Relaxed structures: Zr5NbC5

In Zr5NbC5, a fraction x of the C atoms was replaced by B. Every composition used one cell of 11 atoms with 5 of these sites, and the atoms and the lattice relaxed.

Zr5NbC5 (C2/m), relaxed in HSE03:
{"group": "C2/m", "cell": {"a": 10.357, "b": 4.644, "c": 6.579, "beta": 108.41}, "sites": [["C", "2d", 0, 0.5, 0.5], ["C", "4i", 0.1635, 0, 0.8294], ["C", "4i", 0.1654, 0, 0.3355], ["Nb", "2c", 0, 0, 0.5], ["Zr", "2a", 0, 0, 0], ["Zr", "4i", 0.1702, 0.5, 0.3455], ["Zr", "4i", 0.1751, 0.5, 0.828]]}

Zr5NbBC4 (C2/m), relaxed in PBEsol:
{"group": "C2/m", "cell": {"a": 10.428, "b": 4.651, "c": 6.569, "beta": 108.39}, "sites": [["B", "2d", 0, 0.5, 0.5], ["C", "4i", 0.1641, 0, 0.83], ["C", "4i", 0.1648, 0, 0.334], ["Nb", "2c", 0, 0, 0.5], ["Zr", "2a", 0, 0, 0], ["Zr", "4i", 0.1742, 0.5, 0.3418], ["Zr", "4i", 0.1777, 0.5, 0.8336]]}

Zr5NbBC4 (C2/m), relaxed in HSE06:
{"group": "C2/m", "cell": {"a": 10.476, "b": 4.668, "c": 6.595, "beta": 108.39}, "sites": [["B", "2d", 0, 0.5, 0.5], ["C", "4i", 0.1641, 0, 0.8305], ["C", "4i", 0.1644, 0, 0.3332], ["Nb", "2c", 0, 0, 0.5], ["Zr", "2a", 0, 0, 0], ["Zr", "4i", 0.1744, 0.5, 0.3429], ["Zr", "4i", 0.1786, 0.5, 0.8328]]}

Zr5NbBC4 (C2/m), relaxed in HSE03:
{"group": "C2/m", "cell": {"a": 10.481, "b": 4.67, "c": 6.597, "beta": 108.39}, "sites": [["B", "2d", 0, 0.5, 0.5], ["C", "4i", 0.164, 0, 0.8304], ["C", "4i", 0.1645, 0, 0.3333], ["Nb", "2c", 0, 0, 0.5], ["Zr", "2a", 0, 0, 0], ["Zr", "4i", 0.1745, 0.5, 0.3429], ["Zr", "4i", 0.1785, 0.5, 0.8329]]}

Zr5NbB3C2 (C2/m), relaxed in PBEsol:
{"group": "C2/m", "cell": {"a": 10.579, "b": 4.71, "c": 6.691, "beta": 108.85}, "sites": [["B", "2d", 0, 0.5, 0.5], ["B", "4i", 0.1639, 0, 0.8283], ["C", "4i", 0.1633, 0, 0.3344], ["Nb", "2c", 0, 0, 0.5], ["Zr", "2a", 0, 0, 0], ["Zr", "4i", 0.1705, 0.5, 0.3453], ["Zr", "4i", 0.1762, 0.5, 0.8262]]}

Zr5NbB3C2 (C2/m), relaxed in HSE06:
{"group": "C2/m", "cell": {"a": 10.64, "b": 4.732, "c": 6.726, "beta": 108.94}, "sites": [["B", "2d", 0, 0.5, 0.5], ["B", "4i", 0.1634, 0, 0.8285], ["C", "4i", 0.1636, 0, 0.3345], ["Nb", "2c", 0, 0, 0.5], ["Zr", "2a", 0, 0, 0], ["Zr", "4i", 0.1708, 0.5, 0.346], ["Zr", "4i", 0.1767, 0.5, 0.8256]]}

Zr5NbB3C2 (C2/m), relaxed in HSE03:
{"group": "C2/m", "cell": {"a": 10.642, "b": 4.734, "c": 6.728, "beta": 108.92}, "sites": [["B", "2d", 0, 0.5, 0.5], ["B", "4i", 0.1634, 0, 0.8284], ["C", "4i", 0.1635, 0, 0.3345], ["Nb", "2c", 0, 0, 0.5], ["Zr", "2a", 0, 0, 0], ["Zr", "4i", 0.1709, 0.5, 0.346], ["Zr", "4i", 0.1767, 0.5, 0.8257]]}

Zr5NbB4C (C2/m), relaxed in PBEsol:
{"group": "C2/m", "cell": {"a": 10.656, "b": 4.756, "c": 6.674, "beta": 108.39}, "sites": [["B", "4i", 0.1599, 0, 0.3338], ["B", "4i", 0.1632, 0, 0.8276], ["C", "2d", 0, 0.5, 0.5], ["Nb", "2c", 0, 0, 0.5], ["Zr", "2a", 0, 0, 0], ["Zr", "4i", 0.1622, 0.5, 0.3411], ["Zr", "4i", 0.1666, 0.5, 0.8223]]}

Zr5NbB4C (C2/m), relaxed in HSE06:
{"group": "C2/m", "cell": {"a": 10.719, "b": 4.784, "c": 6.694, "beta": 108.33}, "sites": [["B", "4i", 0.1593, 0, 0.3339], ["B", "4i", 0.1623, 0, 0.8268], ["C", "2d", 0, 0.5, 0.5], ["Nb", "2c", 0, 0, 0.5], ["Zr", "2a", 0, 0, 0], ["Zr", "4i", 0.1622, 0.5, 0.3415], ["Zr", "4i", 0.167, 0.5, 0.8221]]}

Zr5NbB4C (C2/m), relaxed in HSE03:
{"group": "C2/m", "cell": {"a": 10.722, "b": 4.786, "c": 6.699, "beta": 108.34}, "sites": [["B", "4i", 0.1594, 0, 0.3339], ["B", "4i", 0.1624, 0, 0.8268], ["C", "2d", 0, 0.5, 0.5], ["Nb", "2c", 0, 0, 0.5], ["Zr", "2a", 0, 0, 0], ["Zr", "4i", 0.1622, 0.5, 0.3416], ["Zr", "4i", 0.167, 0.5, 0.822]]}

Zr5NbB5 (C2/m), relaxed in PBEsol:
{"group": "C2/m", "cell": {"a": 10.783, "b": 4.785, "c": 6.691, "beta": 108.05}, "sites": [["B", "2d", 0, 0.5, 0.5], ["B", "4i", 0.1583, 0, 0.3328], ["B", "4i", 0.1621, 0, 0.8278], ["Nb", "2c", 0, 0, 0.5], ["Zr", "2a", 0, 0, 0], ["Zr", "4i", 0.1685, 0.5, 0.3381], ["Zr", "4i", 0.1703, 0.5, 0.831]]}

Zr5NbB5 (C2/m), relaxed in HSE06:
{"group": "C2/m", "cell": {"a": 10.842, "b": 4.807, "c": 6.722, "beta": 107.91}, "sites": [["B", "2d", 0, 0.5, 0.5], ["B", "4i", 0.1571, 0, 0.332], ["B", "4i", 0.1622, 0, 0.8268], ["Nb", "2c", 0, 0, 0.5], ["Zr", "2a", 0, 0, 0], ["Zr", "4i", 0.169, 0.5, 0.3382], ["Zr", "4i", 0.1702, 0.5, 0.8324]]}

Zr5NbB5 (C2/m), relaxed in HSE03:
{"group": "C2/m", "cell": {"a": 10.845, "b": 4.809, "c": 6.727, "beta": 107.95}, "sites": [["B", "2d", 0, 0.5, 0.5], ["B", "4i", 0.1572, 0, 0.3322], ["B", "4i", 0.1622, 0, 0.8269], ["Nb", "2c", 0, 0, 0.5], ["Zr", "2a", 0, 0, 0], ["Zr", "4i", 0.169, 0.5, 0.3384], ["Zr", "4i", 0.1704, 0.5, 0.832]]}
